Crystal record: ScPdC2 (P4/nmm)

This crystal was derived from ScAgC2 (P4/nmm; itself made from ScCoC2 by substitution) by replacing Ag by Pd.

How was it computed?
Structure relaxed by PBE in the program Quantum ESPRESSO. Relaxed separately: the machine-learned potential PET-OMat-S.

Computing times, on virtual CPUs of a shared server
Method | k-points | One run
PBE (Quantum ESPRESSO) | 10×10×5 | 2.4 min on 2 CPUs
r2SCAN (VASP) | 10×10×5 | not given
PET-OMat-S | n/a | under 1 s on 1 CPU
One run is the wall time to compute the 8-atom cell from scratch, at fixed geometry with those k-points, plus any analysis of its bands, orbitals and charges, which differs between methods.

A machine-learned potential finds that this structure, once disturbed, distorts and gains at least 139 meV per atom. The density of states is a broadened average over interpolated bands, and can be 20% or more from the value at the Fermi level itself. The formation energy's elemental references include diamond-cubic C.

Where are the atoms?
The crystal is tetragonal (P4/nmm). Its primitive cell in POSCAR format:
ScPdC2
1.0
3.6243 0 0
0 3.6243 0
0 0 7.449
C Sc Pd
4 2 2
Direct
0 0.5 0.8176
0.5 0 0.363
0.5 0 0.1824
0 0.5 0.637
0.5 0 0.6531
0 0.5 0.3469
0.5 0.5 0
0 0 0

What does the calculation predict?
Property | PBE | PET-OMat-S
Formation energy (eV/atom) | −0.118 | −0.106
Volume per atom (Å³) | 12.23 | 12.16
Density of states at E_F (states/eV per atom) | 0.39 | n/a

It has no band gap in PBE, and the states at the Fermi level are mainly Sc d and Pd d.

What is known of its stability?
At 0 K, PET-OMat-S finds it unstable, with imaginary vibration at the zone centre (down to 123i cm⁻¹).